Relaxed structures: Pb2SnTiO6

In Pb2SnTiO6, every Ti atom was replaced by Zr, Nb or Ru. Each began in the structure of Pb2SnTiO6, and the atoms and the lattice relaxed within its symmetry.

Pb2SnZrO6 (P4/mmm), held on the lattice of Pb2SnTiO6, relaxed in PBEsol (VASP):
{"group": "P4/mmm", "cell": {"a": 4.01, "c": 7.967}, "sites": [["O", "2e", 0, 0.5, 0.5], ["O", "2f", 0, 0.5, 0], ["O", "2h", 0.5, 0.5, 0.2469], ["Pb", "2g", 0, 0, 0.247], ["Sn", "1c", 0.5, 0.5, 0], ["Zr", "1d", 0.5, 0.5, 0.5]]}
